Relaxed structures: ZrFe4Al8

One point defect at a time was put into ZrFe4Al8: Al vacancy (14-fold site); Fe-on-Al antisite (12-fold site); Zr-on-Fe antisite. The perfect cell has 26 atoms. Its lattice was held, and the atoms relaxed.

ZrFe4Al8 (I4/mmm), spin-polarized, relaxed in PBEsol:
{"group": "I4/mmm", "cell": {"a": 8.51, "c": 4.932}, "sites": [["Al", "8i", 0, 0.3368, 0], ["Al", "8j", 0, 0.2167, 0.5], ["Fe", "8f", 0.25, 0.25, 0.25], ["Zr", "2a", 0, 0, 0]]}

ZrFe4Al8 (started in I4/mmm), spin-polarized, relaxed in r2SCAN (doubtful):
{"group": "C2/m", "cell": {"a": 9.925, "b": 8.6, "c": 4.953, "beta": 119.94}, "sites": [["Al", "4g", 0, 0.3383, 0], ["Al", "4h", 0, 0.2166, 0.5], ["Al", "4i", 0.1616, 0.5, 0.6617], ["Al", "4i", 0.2166, 0, 0.7164], ["Fe", "4e", 0.25, 0.25, 0], ["Fe", "4f", 0.25, 0.25, 0.5], ["Zr", "2a", 0, 0, 0]]}

A neutral Al vacancy (14-fold site) in ZrFe4Al8 (I4/mmm), 26-atom cell, spin-polarized, relaxed in PBEsol:
25
Lattice="4.2552 -4.2552 -2.4662 -4.2552 -4.2552 2.4662 -4.2552 4.2552 -7.3986" pbc="T T T"
Al -0.045 -1.871 -7.39
Al -1.842 0 -7.403
Fe -2.178 -2.064 -6.152
Fe -2.178 2.064 -6.152
Al -2.371 -4.255 -5.044
Al -0.017 -2.865 -4.924
Al -4.3 -2.384 -4.924
Zr -8.341 0 -4.944
Al -2.887 0 -4.923
Fe -2.155 -2.117 -3.704
Fe -2.155 2.117 -3.704
Zr -4.243 -4.255 -2.453
Al -1.41 -4.255 -2.485
Al 1.439 -4.255 -2.474
Al 0.009 -1.825 -2.474
Al -4.272 -1.39 -2.458
Al -1.848 0 -2.462
Fe -2.127 -6.375 -1.233
Fe 2.104 -6.34 -1.236
Fe 2.104 -2.171 -1.236
Fe -2.127 -2.135 -1.233
Al -0.008 -5.664 -0.005
Al -0.008 -2.847 -0.005
Al -4.247 -2.431 -0.007
Al -2.316 -4.255 0.111

A neutral Al vacancy (14-fold site) in ZrFe4Al8 (I4/mmm), 26-atom cell, spin-polarized, relaxed in r2SCAN (doubtful):
25
Lattice="4.3002 -4.3002 -2.4767 -4.3002 -4.3002 2.4767 -4.3002 4.3002 -7.4301" pbc="T T T"
Al -0.021 -1.854 -7.424
Al -1.883 0 -7.433
Fe -2.17 -2.128 -6.175
Fe -2.17 2.128 -6.175
Al -2.393 -4.3 -5.033
Zr -8.531 0 -4.969
Al 0.002 -2.907 -4.949
Al -4.321 -2.447 -4.947
Al -2.955 0 -4.933
Zr -0.008 0 -4.944
Fe -2.163 -2.146 -3.718
Fe -2.163 2.146 -3.718
Al -1.414 -4.3 -2.479
Al 1.395 -4.3 -2.492
Al 0.007 -1.85 -2.484
Al -4.298 -1.394 -2.472
Al -1.857 0 -2.474
Fe 2.144 -6.435 -1.251
Fe 2.144 -2.165 -1.251
Fe -2.145 -6.448 -1.237
Fe -2.145 -2.152 -1.237
Al 0.004 -5.7 -0.004
Al 0.004 -2.901 -0.004
Al -4.293 -2.45 -0.007
Al -2.372 -4.3 0.078

A neutral Fe-on-Al antisite (12-fold site) in ZrFe4Al8 (I4/mmm), 26-atom cell, spin-polarized, relaxed in PBEsol:
26
Lattice="4.2552 -4.2552 -2.4662 -4.2552 -4.2552 2.4662 -4.2552 4.2552 -7.3986" pbc="T T T"
Al -0.048 -1.718 -7.395
Al -4.204 -1.366 -7.387
Fe -1.995 0 -7.391
Al -4.204 1.366 -7.387
Fe -6.365 -2.118 -6.164
Fe -2.135 -2.133 -6.163
Fe 2.118 -2.122 -6.172
Fe -6.365 2.118 -6.164
Fe -2.135 2.133 -6.163
Al -2.872 0 -4.998
Al -2.347 -4.255 -4.929
Al 0.013 -2.859 -4.948
Al -4.303 -2.537 -4.929
Zr -8.496 0 -4.927
Al -5.622 0 -4.937
Zr -0.034 0 -4.945
Fe -2.138 -2.133 -3.706
Al -1.395 -4.255 -2.46
Al 0.002 -1.846 -2.472
Al -4.242 -1.397 -2.482
Al -1.859 0 -2.467
Al 1.429 -4.255 -2.393
Fe -2.112 -6.376 -1.229
Fe -2.112 -2.135 -1.229
Al -2.408 -4.255 -0.003
Al -4.254 -2.41 -0.006

A neutral Fe-on-Al antisite (12-fold site) in ZrFe4Al8 (I4/mmm), 26-atom cell, spin-polarized, relaxed in r2SCAN (doubtful):
26
Lattice="4.3002 -4.3002 -2.4767 -4.3002 -4.3002 2.4767 -4.3002 4.3002 -7.4301" pbc="T T T"
Zr -4.297 -4.3 -7.423
Al -0.035 -1.764 -7.426
Al -4.262 -1.37 -7.42
Fe -1.981 0 -7.426
Al -4.262 1.37 -7.42
Fe -2.153 -2.152 -6.191
Fe -6.435 -2.15 -6.192
Fe 2.139 -2.143 -6.191
Fe -6.435 2.15 -6.192
Fe -2.153 2.152 -6.191
Al -2.383 -4.3 -4.951
Al 0.009 -2.9 -4.965
Al -5.667 0 -4.959
Al -2.912 0 -5.003
Zr -0.022 0 -4.962
Al -4.335 -2.536 -4.949
Fe -2.162 -2.157 -3.714
Al -1.394 -4.3 -2.469
Al -0.001 -1.86 -2.482
Al -4.291 -1.401 -2.488
Al -1.87 0 -2.478
Al 1.415 -4.3 -2.428
Fe -2.143 -6.445 -1.239
Fe -2.143 -2.156 -1.239
Al -2.429 -4.3 -0.003
Al -4.301 -2.44 -0.005

A neutral Zr-on-Fe antisite in ZrFe4Al8 (I4/mmm), 26-atom cell, spin-polarized, relaxed in PBEsol:
26
Lattice="4.2552 -4.2552 -2.4662 -4.2552 -4.2552 2.4662 -4.2552 4.2552 -7.3986" pbc="T T T"
Al 0.076 -1.793 -7.492
Al -1.903 0.08 -7.507
Zr -2.128 -2.128 -6.165
Fe -2.128 2.128 -6.165
Al -5.614 -0.117 -5.038
Al 0.122 -2.919 -4.854
Zr -0.003 -0.021 -4.904
Al -2.352 -4.335 -4.824
Al -4.331 -2.462 -4.839
Al -2.896 0.117 -4.827
Fe -2.147 -2.145 -3.658
Fe 2.128 -2.128 -3.699
Al 1.369 -4.251 -2.525
Al -0.004 -1.855 -2.469
Al -1.793 -0.008 -2.453
Al -1.369 -4.26 -2.408
Al -4.241 -1.405 -2.431
Fe 2.095 -2.121 -1.26
Fe -6.351 -2.134 -1.207
Fe -2.128 -2.128 -1.233
Al -0.122 -5.591 -0.078
Al -2.462 -4.247 -0.014
Al -0.014 -2.85 -0.035
Al -4.251 -2.4 0.003
Fe -2.108 -2.11 1.192
Zr -4.252 -4.234 2.438

A neutral Zr-on-Fe antisite in ZrFe4Al8 (I4/mmm), 26-atom cell, spin-polarized, relaxed in r2SCAN (doubtful):
26
Lattice="4.3002 -4.3002 -2.4767 -4.3002 -4.3002 2.4767 -4.3002 4.3002 -7.4301" pbc="T T T"
Al 0.078 -1.82 -7.511
Al -1.918 0.077 -7.537
Zr -2.15 -2.15 -6.192
Fe -2.15 2.15 -6.192
Al -5.657 -0.108 -5.064
Al 0.124 -2.962 -4.887
Al -4.378 -2.48 -4.872
Zr -0.004 -0.023 -4.936
Al -2.382 -4.377 -4.847
Al -2.944 0.108 -4.843
Fe 2.15 -2.15 -3.715
Fe -2.165 -2.178 -3.65
Al 1.38 -4.287 -2.535
Al -0.003 -1.87 -2.482
Al -1.815 -0.004 -2.47
Al -1.38 -4.314 -2.418
Al -4.286 -1.408 -2.447
Fe 2.109 -2.147 -1.258
Fe -6.409 -2.153 -1.219
Fe -2.15 -2.15 -1.238
Al -0.124 -5.639 -0.067
Zr 0.004 -8.578 -0.017
Al -2.485 -4.297 -0.006
Al -0.014 -2.892 -0.03
Al -4.297 -2.431 0.006
Fe -2.135 -2.122 1.173
